Dy3Cr2B2C3 (I4/mmm)

The starting structure is that of La3Ni2B2N3 (I4/mmm), with La replaced by Dy, Ni replaced by Cr, and N replaced by C.

VASP relaxed the atoms and the lattice in PBE, with PBE PAW potentials (B, C, Cr_pv, Dy_3), a 520 eV cutoff, Gaussian smearing of 0.1 eV and 7×7×7 k-points along the computed cell's own vectors. The spins are collinear and spin–orbit coupling is left out, so no moment has an orbital part. An atom's moment is the part within a sphere round it, so the atoms' moments needn't add up to the cell's. In a test, such moments on V to Ni lay typically 0.2 to 0.4 μB from measured ordered moments. In a test, a search of spin orders like the one below ended with antiparallel spins for three in four known antiferromagnets, and with parallel ones for seven in eight ferromagnets.

Computing times, on virtual CPUs of a shared Intel Xeon server
Method | k-points | Work | Runs | Total CPU time
PBE (VASP) | 7×7×7 | 1 cell of 10 atoms, relaxed | 9 | 3 h
A total includes any relaxation, mostly from another method's geometry, and further runs for band edges, spin states, other properties or references, whose cells and meshes can differ.

The 4f electrons of Dy are frozen in the core, as in Dy³⁺, so no computed moment includes theirs. By Hund's rules the free ion has 10 μB, from spin and orbit together, and a crystal's field can lower that. The PBE formation energy is against the pure elements, each relaxed by the same method, and has no fitted corrections. In a test on known compounds, such values lay typically 0.05 eV per atom from measured enthalpies, and over 0.18 in one case of ten. It doesn't show whether the crystal is stable against other compounds.

The crystal is tetragonal (I4/mmm). Its 10-atom cell in POSCAR format:
Dy3Cr2B2C3
1.0
0 -3.565 0
-3.565 0 0
1.7825 -1.7825 -10.8436
B C Cr Dy
2 3 2 3
Direct
0.8186 0.1814 0.3628
0.1814 0.8186 0.6372
0.886 0.114 0.2281
0.5 0.5 0
0.114 0.886 0.7719
0.75 0.75 0.5
0.25 0.25 0.5
0.6172 0.3828 0.7656
0.3828 0.6172 0.2344
0 0 0

Spin moments in μB, without the 4f electrons of Dy, in the same order of atoms:
PBE: 0.00 0.00 0.00 0.00 0.00 2.43 −2.43 0.00 0.00 0.00

Net spin moment of the 10-atom cell, without the 4f electrons of Dy: PBE gives 0.00 μB
Formation energy: PBE gives −0.214 eV/atom
Volume: PBE gives 13.78 Å³ per atom

In PBE the state given has antiparallel spins that cancel, and no gap or one of under 0.1 eV. Its spins started with sizes of 3 μB on Cr. The crystal was first relaxed from a start with parallel spins, and two other patterns of signs were then tried at that geometry. The lower lay 61 meV per atom of Cr below the first state, so it was relaxed in its turn and is the one given. The first had no atom with a moment of 0.1 μB or more, with a net moment of 0.00 μB for this cell. An order that wasn't tried may lie lower. The relaxation kept the symmetry of the atoms and their starting spins. Any distortions of under 0.02 Å were then averaged out.